Trigonal PtNi2Fe3 from first principles

PtNi2Fe3 was derived from CoNi2Cu3 (Cm; itself made from Cu by substitution) by replacing Cu by Fe, then replacing Co by Pt.

Method
The geometry is from PBEsol (VASP, 450 eV cutoff) under symmetry constraints. Single-point runs followed with r2SCAN (VASP). Values from the machine-learned potential PET-OMat-S follow a separate relaxation.

Computing times, on virtual CPUs of a shared server
Method | k-points | One run
PBEsol (VASP) | 10×10×7 | 2.9 min on 2 CPUs
r2SCAN (VASP) | 10×10×7 | 8.4 min on 4 CPUs
PET-OMat-S | n/a | under 1 s on 1 CPU
One run is the wall time to compute the 6-atom cell from scratch, at fixed geometry with those k-points, plus any analysis of its bands, orbitals and charges, which differs between methods.

The density of states is a broadened average over interpolated bands, and can be 20% or more from the value at the Fermi level itself. Bulk PtNi2Fe3 was computed with parallel spins. At its relaxed geometry under PBEsol, the lower of two antiparallel starts ends about 45 meV per magnetic atom higher, and no other order was tried.

Structure
data_PtNi2Fe3
_symmetry_space_group_name_H-M 'P3m1'
_symmetry_Int_Tables_number 156
_cell_length_a 4.046
_cell_length_b 4.046
_cell_length_c 4.986
_cell_angle_alpha 90
_cell_angle_beta 90
_cell_angle_gamma 120
loop_
_atom_site_label
_atom_site_fract_x
_atom_site_fract_y
_atom_site_fract_z
Pt1 0 0 0.4945
Ni1 0 0 0.9954
Ni2 0.3333 0.6667 0.19
Fe1 0.3333 0.6667 0.7054
Fe2 0.6667 0.3333 0.8184
Fe3 0.6667 0.3333 0.2961

Properties
Property | PBEsol | PET-OMat-S | r2SCAN
Formation energy (eV/atom) | −0.018 | −0.042 | n/a
Spin moment per atom (μB) | 1.62 | n/a | 1.76
Volume per atom (Å³) | 11.78 | 12.27 | n/a
Bulk modulus (GPa) | n/a | 179 | n/a
Density of states at E_F (states/eV per atom) | 0.83 | n/a | 0.74

It has no band gap in PBEsol, and the states at the Fermi level are mainly Fe d and Ni d.

Stability
At 0 K, PET-OMat-S finds a vibration that is very soft or unstable.